Trigonal TaV2WCN3 from first principles

TaV2WCN3 was derived from TaMo3CN3 (P3m1; itself made from MoN by substitution) by replacing 66.7% of the Mo by W in an ordered pattern, then replacing W by V, then replacing Mo by W.

How was it computed?
We optimised the atoms and lattice with plane-wave PBE in our DFT code, keeping the symmetry. For comparison we relaxed it with the machine-learned potential PET-OMAD-S.

Computing times, on virtual CPUs of a shared Intel Xeon (Granite Rapids) server
Method | k-points | One run
PBE (our DFT code) | 15×15×4 | 81 s on 1 CPU
r2SCAN+rVV10 (VASP) | 15×15×4 | not given
PET-OMAD-S | n/a | under 1 s on 1 CPU
One run is the wall time to compute the 8-atom cell from scratch, at fixed geometry with those k-points, plus any analysis of its bands, orbitals and charges, which differs between methods.

The density of states is a broadened average over interpolated bands, and can be 20% or more from the value at the Fermi level itself. The formation energy's elemental references include diamond-cubic C.

Where are the atoms?
The crystal is trigonal (P3m1). Its primitive cell in JSON:
{"lattice_angstrom": [[1.4241, -2.4667, 0.0], [1.4241, 2.4667, 0.0], [0.0, 0.0, 11.1405]], "species": ["C", "N", "N", "N", "V", "V", "W", "Ta"], "fractional": [[0.0, 0.0, 0.8649], [0.6667, 0.3333, 0.3689], [0.0, 0.0, 0.6274], [0.6667, 0.3333, 0.1369], [0.3333, 0.6667, 0.2526], [0.3333, 0.6667, 0.749], [0.3333, 0.6667, 0.5001], [0.3333, 0.6667, 0.0002]]}

What does the calculation predict?
Property | PBE | PET-OMAD-S
Formation energy (eV/atom) | −0.640 | −0.832
Volume per atom (Å³) | 9.78 | 9.53
Bulk modulus (GPa) | n/a | 321
Density of states at E_F (states/eV per atom) | 0.23 | n/a

It has no band gap in PBE.

What is known of its stability?
At 0 K, PET-OMAD-S finds it unstable, with imaginary vibration in a supercell of 32 atoms (down to 53i cm⁻¹).